Relaxed structures: Cd3ZnTe4

In Cd3ZnTe4, one Cd atom in 12 (site 1 of 3) was replaced by In, Hg or Bi. All runs used one cell of 32 atoms, in which the atoms and the lattice relaxed.

Cd3ZnTe4 (Pm), relaxed in PBEsol:
{"group": "Pm", "cell": {"a": 7.402, "b": 4.494, "c": 7.816, "beta": 90.03}, "sites": [["Cd", "1a", 0.9995, 0, 0.3392], ["Cd", "1b", 0.5011, 0.5, 0.1651], ["Cd", "1b", 0.9952, 0.5, 0.8275], ["Te", "1a", 0.1444, 0, 0.6685], ["Te", "1a", 0.6208, 0, 0.3489], ["Te", "1b", 0.1221, 0.5, 0.1639], ["Te", "1b", 0.6155, 0.5, 0.8195], ["Zn", "1a", 0.5013, 0, 0.6674]]}

Cd3ZnTe4 (Pm), relaxed in r2SCAN+D4:
{"group": "Pm", "cell": {"a": 7.448, "b": 4.516, "c": 7.862, "beta": 90.04}, "sites": [["Cd", "1a", 0.9993, 0, 0.3395], ["Cd", "1b", 0.5009, 0.5, 0.1649], ["Cd", "1b", 0.9952, 0.5, 0.8273], ["Te", "1a", 0.1453, 0, 0.6684], ["Te", "1a", 0.6207, 0, 0.3495], ["Te", "1b", 0.1219, 0.5, 0.1638], ["Te", "1b", 0.6156, 0.5, 0.8193], ["Zn", "1a", 0.5012, 0, 0.6673]]}

Cd3ZnTe4 (Pm), relaxed in PBE0:
{"group": "Pm", "cell": {"a": 7.48, "b": 4.547, "c": 7.903, "beta": 90.02}, "sites": [["Cd", "1a", 0.9995, 0, 0.3388], ["Cd", "1b", 0.5008, 0.5, 0.1652], ["Cd", "1b", 0.9962, 0.5, 0.8282], ["Te", "1a", 0.1434, 0, 0.6683], ["Te", "1a", 0.6208, 0, 0.3479], ["Te", "1b", 0.122, 0.5, 0.1645], ["Te", "1b", 0.6162, 0.5, 0.8201], ["Zn", "1a", 0.5011, 0, 0.667]]}

Cd3ZnTe4 (Pm), relaxed in HSE06:
{"group": "Pm", "cell": {"a": 7.487, "b": 4.552, "c": 7.911, "beta": 90.02}, "sites": [["Cd", "1a", 0.9995, 0, 0.3388], ["Cd", "1b", 0.5008, 0.5, 0.1652], ["Cd", "1b", 0.9963, 0.5, 0.8282], ["Te", "1a", 0.1433, 0, 0.6683], ["Te", "1a", 0.6208, 0, 0.3479], ["Te", "1b", 0.122, 0.5, 0.1645], ["Te", "1b", 0.6162, 0.5, 0.8201], ["Zn", "1a", 0.5011, 0, 0.6669]]}

In substituting for Cd (site 1 of 3) in Cd3ZnTe4 (Pm), 1 in 12, spin-polarized, relaxed in r2SCAN:
32
Lattice="-7.5062 0 7.9398 7.5026 0 7.9364 -7.5044 9.1017 0.0017" pbc="T T T"
Te -2.876 2.288 1.432
Te 1.07 0 2.631
Zn -3.737 4.552 2.645
Te -2.852 0 5.155
Cd -0.006 0 5.245
Te 4.546 0 5.177
Cd -7.519 4.549 5.237
Te -2.848 4.561 5.163
Cd -0.015 4.553 5.235
Cd -3.701 2.281 6.632
Te 0.891 2.284 6.629
Cd 3.727 2.302 6.648
Cd -11.205 6.821 6.633
Te -6.613 6.818 6.631
Cd -3.777 6.8 6.65
Te -6.554 2.32 6.682
Cd -7.541 2.29 9.338
Cd -0.047 2.296 9.291
Cd -7.552 6.806 9.293
Cd -0.036 6.811 9.337
Te -2.889 2.271 9.382
Te -10.394 6.831 9.383
Te -2.877 6.813 9.37
Te 1.133 0 10.471
Zn -3.768 0 10.568
Zn 3.806 0 10.553
Zn -3.739 4.549 10.583
Te 1.093 4.537 10.582
Te -6.412 4.565 10.583
Te -2.85 4.541 13.101
In -0.012 0 13.161
Te -6.556 6.781 14.62

In substituting for Cd (site 1 of 3) in Cd3ZnTe4 (Pm), 1 in 12, spin-polarized, relaxed in PBEsol:
32
Lattice="-7.3885 0 7.8704 7.3904 0 7.8721 -7.3895 9.0438 -0.0009" pbc="T T T"
Te -2.843 2.265 1.424
Te 1.063 0 2.62
Zn -3.67 4.522 2.613
Te -2.818 0 5.118
Te 4.504 0 5.125
Te -2.812 4.525 5.116
Cd -0.003 0 5.209
Cd -7.396 4.548 5.188
Cd -0.007 4.496 5.189
Te -6.481 2.314 6.615
Cd -3.649 2.265 6.568
Te 0.895 2.257 6.582
Cd 3.708 2.287 6.59
Cd -11.039 6.779 6.567
Te -6.495 6.787 6.581
Cd -3.681 6.757 6.589
Cd -0.043 2.289 9.214
Cd -7.433 6.755 9.213
Cd -7.421 2.262 9.265
Te -2.852 2.263 9.29
Te -10.241 6.78 9.289
Te -2.842 6.779 9.295
Cd -0.031 6.782 9.266
Te 1.078 0 10.408
Zn -3.675 0 10.457
Zn 3.742 0 10.476
Te -6.32 4.528 10.485
Zn -3.669 4.522 10.484
Te 1.069 4.515 10.486
Te -2.811 4.519 12.987
In 0.008 0 13.073
Te -6.48 6.73 14.486

In substituting for Cd (site 1 of 3) in Cd3ZnTe4 (Pm), 1 in 12, spin-polarized, relaxed in r2SCAN+D4:
32
Lattice="-7.5111 0 7.8943 7.496 0 7.88 -7.5035 9.04 0.0071" pbc="T T T"
Te -2.866 2.284 1.42
Te 1.06 0 2.604
Zn -3.739 4.526 2.633
Te -2.838 0 5.118
Te -2.844 4.539 5.134
Cd -0.005 0 5.206
Te 4.494 0 5.157
Cd -7.523 4.495 5.208
Cd -0.02 4.545 5.201
Te -6.528 2.285 6.634
Cd -3.688 2.265 6.593
Te 0.865 2.279 6.593
Cd 3.685 2.294 6.61
Cd -3.819 6.746 6.617
Cd -11.191 6.775 6.601
Te -6.638 6.761 6.6
Cd -0.057 2.272 9.249
Te -2.889 2.248 9.334
Cd -7.547 2.282 9.264
Te -10.392 6.792 9.341
Cd -7.56 6.768 9.256
Te -2.873 6.756 9.307
Cd -0.044 6.758 9.257
Te 1.161 0 10.405
Zn -3.798 0 10.511
Zn 3.817 0 10.471
Te -6.407 4.531 10.52
Zn -3.746 4.515 10.52
Te 1.096 4.509 10.513
Te -2.851 4.501 13.021
In -0.063 0 13.056
Te -6.536 6.755 14.521

In substituting for Cd (site 1 of 3) in Cd3ZnTe4 (Pm), 1 in 12, spin-polarized, relaxed in HSE06:
32
Lattice="-7.5483 0 7.9438 7.5301 0 7.9265 -7.5392 9.1137 0.0086" pbc="T T T"
Te -2.873 2.304 1.421
Te 1.04 0 2.614
Zn -3.759 4.562 2.654
Te -2.852 0 5.164
Cd -0.003 0 5.241
Te 4.489 0 5.197
Te -2.855 4.576 5.179
Cd -0.014 4.582 5.244
Cd -7.554 4.532 5.253
Cd -3.708 2.287 6.634
Te 0.867 2.296 6.624
Cd 3.698 2.31 6.645
Cd -11.248 6.827 6.642
Te -6.673 6.818 6.632
Te -6.554 2.318 6.681
Cd -3.841 6.804 6.653
Cd -7.573 2.309 9.317
Cd -0.046 2.288 9.294
Cd -7.585 6.826 9.302
Cd -0.034 6.805 9.308
Te -2.897 2.266 9.386
Te -10.437 6.848 9.394
Te -2.882 6.81 9.356
Te 1.16 0 10.447
Zn 3.833 0 10.533
Zn -3.83 0 10.58
Te 1.083 4.54 10.583
Te -6.456 4.574 10.591
Zn -3.768 4.552 10.589
In -0.064 0 13.139
Te -2.864 4.538 13.114
Te -6.563 6.795 14.616

Hg substituting for Cd (site 1 of 3) in Cd3ZnTe4 (Pm), 1 in 12, relaxed in r2SCAN:
32
Lattice="-7.4784 0 7.8967 7.4807 0 7.8988 -7.4796 9.0774 -0.0011" pbc="T T T"
Te -2.875 2.27 1.428
Te 1.085 0 2.62
Zn -3.73 4.539 2.63
Te -2.837 0 5.14
Te 4.631 0 5.142
Te -2.835 4.539 5.139
Cd -0.004 0 5.218
Cd -7.483 4.537 5.215
Cd -0.003 4.54 5.216
Te -6.565 2.273 6.604
Cd -3.731 2.269 6.593
Te 0.912 2.27 6.603
Cd 3.747 2.273 6.597
Cd -11.21 6.808 6.592
Te -6.568 6.807 6.601
Cd -3.733 6.804 6.596
Cd -7.513 2.268 9.259
Te -2.873 2.269 9.326
Cd -0.033 2.272 9.261
Te -10.352 6.808 9.325
Cd -7.512 6.805 9.26
Te -2.874 6.808 9.326
Cd -0.033 6.81 9.26
Zn -3.729 0 10.525
Te 1.089 0 10.507
Zn 3.752 0 10.531
Te -6.392 4.537 10.515
Zn -3.729 4.538 10.528
Te 1.087 4.54 10.516
Te -2.834 4.539 13.037
Hg -0.011 0 13.107
Te -6.563 6.804 14.501

Hg substituting for Cd (site 1 of 3) in Cd3ZnTe4 (Pm), 1 in 12, relaxed in PBEsol:
32
Lattice="-7.4028 0 7.8165 7.4043 0 7.8179 -7.4036 8.9906 -0.0007" pbc="T T T"
Te -2.847 2.248 1.412
Te 1.07 0 2.591
Zn -3.691 4.495 2.6
Te -2.808 0 5.09
Te 4.587 0 5.092
Te -2.806 4.496 5.089
Cd -0.005 0 5.165
Cd -7.406 4.495 5.163
Cd -0.003 4.496 5.164
Cd -3.69 2.248 6.527
Te 0.904 2.247 6.535
Te -6.496 2.254 6.538
Cd 3.71 2.25 6.529
Cd -11.094 6.743 6.526
Te -6.5 6.743 6.534
Cd -3.693 6.74 6.528
Cd -7.439 2.247 9.166
Te -2.845 2.248 9.23
Cd -0.035 2.251 9.165
Te -10.249 6.743 9.229
Cd -7.438 6.74 9.164
Te -2.846 6.743 9.229
Cd -0.035 6.744 9.166
Zn -3.691 0 10.416
Te 1.072 0 10.398
Zn 3.713 0 10.42
Te -6.332 4.495 10.407
Zn -3.691 4.495 10.418
Te 1.072 4.496 10.408
Te -2.805 4.495 12.907
Hg -0.007 0 12.978
Te -6.495 6.737 14.356

Hg substituting for Cd (site 1 of 3) in Cd3ZnTe4 (Pm), 1 in 12, relaxed in r2SCAN+D4:
32
Lattice="-7.4482 0 7.8608 7.4513 0 7.8637 -7.4498 9.0333 -0.0015" pbc="T T T"
Te -2.864 2.259 1.422
Te 1.083 0 2.607
Zn -3.715 4.517 2.616
Te -2.825 0 5.116
Te 4.612 0 5.118
Te -2.823 4.517 5.115
Cd -0.005 0 5.194
Cd -7.454 4.515 5.19
Cd -0.004 4.518 5.192
Te -6.537 2.262 6.575
Cd -3.715 2.258 6.565
Te 0.909 2.259 6.574
Cd 3.733 2.262 6.569
Cd -11.165 6.775 6.563
Te -6.54 6.774 6.573
Cd -3.717 6.771 6.567
Cd -7.485 2.256 9.218
Cd -0.035 2.262 9.221
Cd -7.485 6.772 9.219
Cd -0.035 6.777 9.219
Te -2.861 2.258 9.284
Te -10.311 6.775 9.282
Te -2.862 6.775 9.284
Zn -3.713 0 10.476
Te 1.087 0 10.459
Zn 3.738 0 10.482
Te -6.364 4.515 10.467
Zn -3.713 4.516 10.479
Te 1.086 4.518 10.468
Hg -0.013 0 13.046
Te -2.822 4.517 12.977
Te -6.536 6.771 14.437

Hg substituting for Cd (site 1 of 3) in Cd3ZnTe4 (Pm), 1 in 12, relaxed in PBE0:
32
Lattice="-7.4795 0 7.9019 7.4808 0 7.9031 -7.4801 9.0943 -0.0006" pbc="T T T"
Te -2.871 2.273 1.423
Te 1.074 0 2.622
Zn -3.731 4.547 2.632
Te -2.836 0 5.154
Cd -0.004 0 5.225
Te 4.64 0 5.155
Cd -7.484 4.547 5.222
Te -2.836 4.547 5.153
Cd -0.003 4.547 5.223
Te -6.567 2.275 6.602
Cd -3.733 2.273 6.597
Te 0.914 2.274 6.603
Cd 3.748 2.275 6.599
Cd -11.213 6.822 6.596
Te -6.566 6.82 6.602
Cd -3.732 6.819 6.598
Cd -7.508 2.271 9.259
Te -2.869 2.274 9.324
Cd -0.028 2.276 9.261
Te -10.349 6.82 9.324
Cd -7.508 6.818 9.261
Te -2.87 6.821 9.325
Cd -0.028 6.823 9.26
Zn -3.728 0 10.533
Te 1.072 0 10.52
Zn 3.749 0 10.538
Te -6.407 4.545 10.522
Zn -3.731 4.547 10.535
Te 1.074 4.549 10.522
Hg -0.008 0 13.122
Te -2.835 4.547 13.056
Te -6.566 6.819 14.504

Hg substituting for Cd (site 1 of 3) in Cd3ZnTe4 (Pm), 1 in 12, relaxed in HSE06:
32
Lattice="-7.4868 0 7.9096 7.4879 0 7.9106 -7.4873 9.1035 -0.0005" pbc="T T T"
Te -2.874 2.276 1.424
Te 1.074 0 2.625
Zn -3.735 4.552 2.635
Te -2.839 0 5.159
Cd -0.003 0 5.231
Te 4.645 0 5.16
Cd -7.491 4.552 5.228
Te -2.838 4.551 5.159
Cd -0.003 4.552 5.228
Te -6.573 2.277 6.608
Cd -3.737 2.275 6.603
Te 0.915 2.276 6.609
Cd 3.752 2.278 6.605
Cd -11.224 6.828 6.602
Te -6.573 6.827 6.608
Cd -3.736 6.826 6.604
Cd -7.515 2.273 9.268
Te -2.872 2.276 9.333
Cd -0.028 2.278 9.27
Te -10.359 6.827 9.333
Cd -7.515 6.825 9.27
Te -2.873 6.828 9.334
Cd -0.028 6.83 9.268
Zn -3.732 0 10.543
Te 1.073 0 10.53
Zn 3.752 0 10.548
Te -6.413 4.55 10.532
Zn -3.735 4.552 10.545
Te 1.074 4.553 10.532
Hg -0.008 0 13.135
Te -2.838 4.552 13.069
Te -6.573 6.826 14.518

Bi substituting for Cd (site 1 of 3) in Cd3ZnTe4 (Pm), 1 in 12, relaxed in r2SCAN:
32
Lattice="-7.5913 0 7.981 7.5447 0 7.9368 -7.568 9.053 0.0221" pbc="T T T"
Te -2.858 2.305 1.454
Te 1.041 0 2.647
Zn -3.76 4.532 2.699
Te -2.847 0 5.195
Te -2.866 4.544 5.212
Cd 0.001 0 5.278
Te 4.311 0 5.257
Cd -7.592 4.41 5.277
Cd -0.024 4.643 5.255
Te 0.827 2.338 6.635
Te -6.576 2.196 6.714
Cd -3.71 2.264 6.7
Cd 3.658 2.359 6.719
Te -6.741 6.715 6.657
Cd -3.91 6.694 6.741
Cd -11.278 6.789 6.722
Cd -0.075 2.321 9.312
Cd -7.643 6.732 9.334
Cd -0.036 6.756 9.339
Cd -7.604 2.297 9.361
Te -2.881 6.748 9.413
Te -2.919 2.242 9.468
Te -10.487 6.81 9.49
Te 1.275 0 10.229
Zn -3.893 0 10.633
Zn 3.931 0 10.581
Te 1.104 4.512 10.631
Te -6.464 4.541 10.653
Zn -3.783 4.52 10.658
Bi -0.277 0 12.844
Te -2.889 4.509 13.171
Te -6.599 6.857 14.673

Bi substituting for Cd (site 1 of 3) in Cd3ZnTe4 (Pm), 1 in 12, relaxed in PBEsol:
32
Lattice="-7.5177 0 7.8916 7.4704 0 7.8468 -7.494 8.9637 0.0224" pbc="T T T"
Te -2.83 2.284 1.44
Te 1.025 0 2.613
Zn -3.723 4.489 2.669
Te -2.805 0 5.149
Cd 0.015 0 5.224
Te 4.251 0 5.205
Cd -7.52 4.367 5.215
Te -2.838 4.5 5.159
Cd -0.026 4.597 5.192
Te -6.511 2.166 6.624
Cd -3.672 2.241 6.626
Te 0.816 2.319 6.568
Cd 3.619 2.338 6.648
Te -6.678 6.645 6.591
Cd -11.167 6.723 6.649
Cd -3.875 6.626 6.671
Cd -7.533 2.271 9.244
Cd -0.081 2.298 9.222
Cd -7.575 6.666 9.244
Cd -0.039 6.693 9.221
Te -2.853 6.68 9.309
Te -2.892 2.22 9.363
Te -10.386 6.744 9.386
Te 1.278 0 10.089
Zn -3.855 0 10.512
Zn 3.907 0 10.47
Te -6.404 4.489 10.529
Zn -3.747 4.475 10.538
Te 1.09 4.475 10.507
Bi -0.28 0 12.684
Te -2.861 4.464 13.028
Te -6.535 6.798 14.493

Bi substituting for Cd (site 1 of 3) in Cd3ZnTe4 (Pm), 1 in 12, relaxed in r2SCAN+D4:
32
Lattice="-7.5662 0 7.944 7.5132 0 7.8938 -7.5397 9.0078 0.0251" pbc="T T T"
Te -2.844 2.297 1.451
Te 1.035 0 2.63
Zn -3.745 4.511 2.688
Te -2.833 0 5.172
Te 4.282 0 5.24
Cd -7.569 4.379 5.248
Te -2.857 4.523 5.19
Cd -0.029 4.628 5.223
Cd 0.005 0 5.253
Te 0.816 2.333 6.602
Te -6.723 6.675 6.627
Te -6.552 2.173 6.675
Cd -3.696 2.251 6.671
Cd 3.635 2.351 6.692
Cd -3.904 6.657 6.717
Cd -11.236 6.756 6.696
Cd -7.579 2.287 9.31
Cd -0.083 2.307 9.269
Cd -7.623 6.701 9.294
Cd -0.04 6.721 9.285
Te -2.913 2.228 9.427
Te -2.87 6.711 9.37
Te -10.453 6.779 9.452
Te 1.281 0 10.166
Zn 3.924 0 10.527
Zn -3.886 0 10.588
Te -6.44 4.518 10.6
Zn -3.771 4.497 10.607
Te 1.1 4.49 10.574
Bi -0.292 0 12.76
Te -2.884 4.485 13.109
Te -6.579 6.834 14.594

Bi substituting for Cd (site 1 of 3) in Cd3ZnTe4 (Pm), 1 in 12, relaxed in HSE06:
32
Lattice="-7.5816 0 7.9877 7.5576 0 7.9649 -7.5696 9.0613 0.0114" pbc="T T T"
Te -2.85 2.306 1.443
Te 1.028 0 2.666
Zn -3.76 4.535 2.703
Te -2.838 0 5.215
Te -2.849 4.55 5.227
Cd 0.011 0 5.306
Te 4.32 0 5.267
Cd -7.574 4.393 5.302
Cd -0.004 4.668 5.29
Te 0.842 2.345 6.648
Te -6.57 2.176 6.726
Cd -3.72 2.274 6.705
Cd 3.671 2.356 6.733
Te -6.728 6.716 6.659
Cd -3.899 6.705 6.744
Cd -11.289 6.787 6.716
Cd -0.051 2.328 9.325
Cd -7.62 6.734 9.337
Cd -7.576 2.302 9.369
Te -2.862 6.756 9.419
Cd -0.006 6.759 9.358
Te -2.899 2.248 9.469
Te -10.468 6.813 9.48
Te 1.276 0 10.243
Zn -3.888 0 10.64
Zn 3.942 0 10.617
Te -6.464 4.548 10.681
Zn -3.772 4.526 10.679
Te 1.105 4.513 10.67
Bi -0.284 0 12.833
Te -2.861 4.511 13.203
Te -6.582 6.885 14.703
